Relaxed structures: SnSi3

In SnSi3, one Sn atom in 8 was replaced by Ga, As or Sb. All runs used one cell of 32 atoms, in which the atoms and the lattice relaxed.

Ga substituting for Sn in SnSi3 (P-4m2), 1 in 8, relaxed in r2SCAN (VASP):
{"group": "I-42m", "cell": {"a": 11.334, "c": 11.477}, "sites": [["Ga", "2a", 0, 0, 0], ["Si", "8i", 0.1175, 0.1175, 0.1305], ["Si", "8i", 0.1257, 0.1257, 0.638], ["Si", "16j", 0.0009, 0.2481, 0.2478], ["Si", "16j", 0.1253, 0.3741, 0.3617], ["Sn", "2b", 0, 0, 0.5], ["Sn", "4c", 0, 0.5, 0], ["Sn", "8i", 0.2478, 0.2478, 0.0013]]}

As substituting for Sn in SnSi3 (P-4m2), 1 in 8, relaxed in r2SCAN (VASP):
{"group": "I-42m", "cell": {"a": 11.319, "c": 11.479}, "sites": [["As", "2a", 0, 0, 0], ["Si", "8i", 0.1199, 0.1199, 0.1322], ["Si", "8i", 0.1264, 0.1264, 0.6375], ["Si", "16j", 0.002, 0.2482, 0.7523], ["Si", "16j", 0.1241, 0.3733, 0.3607], ["Sn", "2b", 0, 0, 0.5], ["Sn", "4c", 0, 0.5, 0], ["Sn", "8i", 0.2483, 0.2483, 0.9985]]}

Sb substituting for Sn in SnSi3 (P-4m2), 1 in 8, relaxed in r2SCAN (VASP):
{"group": "I-42m", "cell": {"a": 11.383, "c": 11.521}, "sites": [["Sb", "2a", 0, 0, 0], ["Si", "8i", 0.1253, 0.1253, 0.6374], ["Si", "8i", 0.1267, 0.1267, 0.1391], ["Si", "16j", 0.0016, 0.2502, 0.7499], ["Si", "16j", 0.1245, 0.3747, 0.362], ["Sn", "2b", 0, 0, 0.5], ["Sn", "4c", 0, 0.5, 0], ["Sn", "8i", 0.2496, 0.2496, 0.4985]]}

Sb substituting for Sn in SnSi3 (P-4m2), 1 in 8, relaxed in PBEsol (VASP):
{"group": "I-42m", "cell": {"a": 11.359, "c": 11.495}, "sites": [["Sb", "2a", 0, 0, 0], ["Si", "8i", 0.1253, 0.1253, 0.6375], ["Si", "8i", 0.1269, 0.1269, 0.1393], ["Si", "16j", 0.0017, 0.2502, 0.7499], ["Si", "16j", 0.1244, 0.3746, 0.3618], ["Sn", "2b", 0, 0, 0.5], ["Sn", "4c", 0, 0.5, 0], ["Sn", "8i", 0.2497, 0.2497, 0.4984]]}
